Relaxed structures: PbMnI4

In PbMnI4, one I atom in 16 (next to 3 Mn) was replaced by Cl or Br. All runs used one cell of 24 atoms, in which the atoms and the lattice relaxed.

Cl substituting for I (next to 3 Mn) in PbMnI4 (R-3m), 1 in 16, spin-polarized, relaxed in PBE+D3(BJ):
{"group": "R3m", "cell": {"a": 8.469, "c": 41.765}, "sites": [["Cl", "3a", 0, 0, 0.6372], ["I", "3a", 0, 0, 0.2159], ["I", "3a", 0, 0, 0.3697], ["I", "3a", 0, 0, 0.7838], ["I", "9b", 0.0002, 0.5001, 0.6279], ["I", "9b", 0.0006, 0.5003, 0.784], ["I", "9b", 0.002, 0.501, 0.2164], ["I", "9b", 0.1671, 0.3342, 0.7042], ["Mn", "3a", 0, 0, 0.9991], ["Mn", "9b", 0.1714, 0.3427, 0.3321], ["Pb", "3a", 0, 0, 0.5], ["Pb", "9b", 0.0008, 0.5004, 0.5002]]}

Br substituting for I (next to 3 Mn) in PbMnI4 (R-3m), 1 in 16, spin-polarized, relaxed in PBE+D3(BJ):
{"group": "R3m", "cell": {"a": 8.491, "c": 41.735}, "sites": [["Br", "3a", 0, 0, 0.6332], ["I", "3a", 0, 0, 0.216], ["I", "3a", 0, 0, 0.3703], ["I", "3a", 0, 0, 0.784], ["I", "9b", 0.0001, 0.5001, 0.6281], ["I", "9b", 0.0006, 0.5003, 0.7842], ["I", "9b", 0.0016, 0.5008, 0.2163], ["I", "9b", 0.1667, 0.3335, 0.7042], ["Mn", "3a", 0, 0, 0.9994], ["Mn", "9b", 0.1691, 0.3382, 0.3325], ["Pb", "3a", 0, 0, 0.5001], ["Pb", "9b", 0.0006, 0.5003, 0.5002]]}
